Relaxed structures: CaAl2O4

In CaAl2O4, every Ca atom was replaced by Sr, Cd or Pb. Each began in the structure of CaAl2O4, and the atoms and the lattice relaxed within its symmetry.

CaAl2O4 (P21/m), relaxed in HSE06 (VASP):
{"group": "P2_1/m", "cell": {"a": 5.554, "b": 3.767, "c": 7.057, "beta": 101.38}, "sites": [["Al", "2e", 0.1558, 0.25, 0.112], ["Al", "2e", 0.3465, 0.75, 0.8717], ["Ca", "2e", 0.2311, 0.75, 0.4274], ["O", "2e", 0.0426, 0.75, 0.6975], ["O", "2e", 0.1433, 0.75, 0.0742], ["O", "2e", 0.358, 0.25, 0.9287], ["O", "2e", 0.4431, 0.25, 0.3061]]}

SrAl2O4 (P21/m), relaxed in HSE06 (VASP):
{"group": "P2_1/m", "cell": {"a": 5.614, "b": 3.839, "c": 7.339, "beta": 101.1}, "sites": [["Al", "2e", 0.1546, 0.25, 0.1054], ["Al", "2e", 0.3477, 0.75, 0.8778], ["O", "2e", 0.0464, 0.75, 0.7111], ["O", "2e", 0.1426, 0.75, 0.0688], ["O", "2e", 0.3591, 0.25, 0.9316], ["O", "2e", 0.4409, 0.25, 0.2918], ["Sr", "2e", 0.23, 0.75, 0.4244]]}

CdAl2O4 (P21/m), relaxed in PBEsol (VASP):
{"group": "P2_1/m", "cell": {"a": 5.577, "b": 3.723, "c": 7.047, "beta": 101.24}, "sites": [["Al", "2e", 0.1566, 0.25, 0.1164], ["Al", "2e", 0.3464, 0.75, 0.8707], ["Cd", "2e", 0.2322, 0.75, 0.4333], ["O", "2e", 0.0431, 0.75, 0.6943], ["O", "2e", 0.143, 0.75, 0.0726], ["O", "2e", 0.358, 0.25, 0.9281], ["O", "2e", 0.4436, 0.25, 0.3094]]}

PbAl2O4 (P21/m), relaxed in PBEsol (VASP):
{"group": "P2_1/m", "cell": {"a": 5.656, "b": 3.768, "c": 7.689, "beta": 100.82}, "sites": [["Al", "2e", 0.1548, 0.25, 0.1007], ["Al", "2e", 0.3486, 0.75, 0.8782], ["O", "2e", 0.0459, 0.75, 0.7256], ["O", "2e", 0.1425, 0.75, 0.0671], ["O", "2e", 0.3599, 0.25, 0.933], ["O", "2e", 0.4349, 0.25, 0.2793], ["Pb", "2e", 0.226, 0.75, 0.4129]]}

PbAl2O4 (P21/m), relaxed in r2SCAN (VASP):
{"group": "P2_1/m", "cell": {"a": 5.641, "b": 3.743, "c": 7.844, "beta": 100.73}, "sites": [["Al", "2e", 0.1546, 0.25, 0.0969], ["Al", "2e", 0.3492, 0.75, 0.8786], ["O", "2e", 0.0456, 0.75, 0.733], ["O", "2e", 0.1421, 0.75, 0.0666], ["O", "2e", 0.3599, 0.25, 0.9339], ["O", "2e", 0.4319, 0.25, 0.2722], ["Pb", "2e", 0.2229, 0.75, 0.4024]]}

PbAl2O4 (P21/m), held on the lattice of CaAl2O4, relaxed in HSE06 (VASP):
{"group": "P2_1/m", "cell": {"a": 5.554, "b": 3.767, "c": 7.056, "beta": 101.38}, "sites": [["Al", "2e", 0.1551, 0.25, 0.1027], ["Al", "2e", 0.3484, 0.75, 0.8791], ["O", "2e", 0.0449, 0.75, 0.7159], ["O", "2e", 0.1449, 0.75, 0.0711], ["O", "2e", 0.3581, 0.25, 0.9228], ["O", "2e", 0.4378, 0.25, 0.2871], ["Pb", "2e", 0.2305, 0.75, 0.4299]]}

PbAl2O4 (P21/m), held on the lattice of CaAl2O4, relaxed in PBEsol (VASP):
{"group": "P2_1/m", "cell": {"a": 5.564, "b": 3.768, "c": 7.044, "beta": 101.39}, "sites": [["Al", "2e", 0.1554, 0.25, 0.1036], ["Al", "2e", 0.3482, 0.75, 0.8785], ["O", "2e", 0.0445, 0.75, 0.7142], ["O", "2e", 0.1452, 0.75, 0.0711], ["O", "2e", 0.3581, 0.25, 0.9217], ["O", "2e", 0.4381, 0.25, 0.2888], ["Pb", "2e", 0.2309, 0.75, 0.4316]]}

PbAl2O4 (P21/m), held on the lattice of CaAl2O4, relaxed in r2SCAN (VASP):
{"group": "P2_1/m", "cell": {"a": 5.562, "b": 3.758, "c": 7.066, "beta": 101.38}, "sites": [["Al", "2e", 0.155, 0.25, 0.1028], ["Al", "2e", 0.3482, 0.75, 0.8793], ["O", "2e", 0.045, 0.75, 0.7165], ["O", "2e", 0.1449, 0.75, 0.0708], ["O", "2e", 0.358, 0.25, 0.9226], ["O", "2e", 0.4377, 0.25, 0.2862], ["Pb", "2e", 0.231, 0.75, 0.4314]]}
